V2PdCu (P4/mmm)

The starting structure is a calculated one from the Alexandria database (agm001247809).

The geometry is from r2SCAN (our DFT code, 500 eV cutoff) under symmetry constraints. Values from the hybrid HSE06 (our DFT code), PBEsol (our DFT code) and the machine-learned potential PET-OMat-S follow a separate relaxation.

Computing times, on virtual CPUs of a shared AMD EPYC server
Method | k-points | One run
r2SCAN (our DFT code) | 11×11×10 | 30 s on 1 CPU
r2SCAN (VASP) | 11×11×10 | not given
PBEsol (our DFT code) | 11×11×10 | 23 s on 1 CPU
mBEEF (VASP) | 11×11×10 | not given
SCAN (VASP) | 11×11×10 | not given
HSE06 (our DFT code) | 9×9×8 | 28 s on 4 CPUs
PET-OMat-S | n/a | under 1 s on 1 CPU
One run is the wall time to compute the 4-atom cell from scratch, at fixed geometry with those k-points, plus any analysis of its bands, orbitals and charges, which differs between methods.

The Fermi velocity is from interpolated bands, which at times puts it 10 to 20% too low. HSE06 tends to make a metal's bands too wide and its moments too large, so a GGA is often nearer to measurement. The density of states is a broadened average over interpolated bands, and can be 20% or more from the value at the Fermi level itself.

The crystal is tetragonal (P4/mmm). Its primitive cell in POSCAR format:
V2PdCu
1.0
0 2.5675 -2.5675
0 2.5675 2.5675
3.9713 0 0
V Cu Pd
2 1 1
Direct
0 0.5 0.5
0.5 0 0.5
0.5 0.5 0
0 0 0

Property | r2SCAN | HSE06 | PBEsol | PET-OMat-S
Formation energy (eV/atom) | −0.054 | −0.044 | −0.067 | −0.049
Volume per atom (Å³) | 13.09 | 13.05 | 12.86 | 13.37
Bulk modulus (GPa) | n/a | 198 | 206 | 179
Density of states at E_F (states/eV per atom) | 0.87 | 0.60 | 0.98 | n/a
Shear modulus (GPa) | n/a | 74 | 78 | 69
Highest phonon at Γ (cm⁻¹) | n/a | 260 | 264 | 248
Mean Fermi velocity (10⁵ m/s) | 3.3 | 4.3 | 3.1 | n/a

It has no band gap in r2SCAN, and the states at the Fermi level are mainly V d. It has none in HSE06 either.

At 0 K, PBEsol finds no imaginary vibration at the zone centre.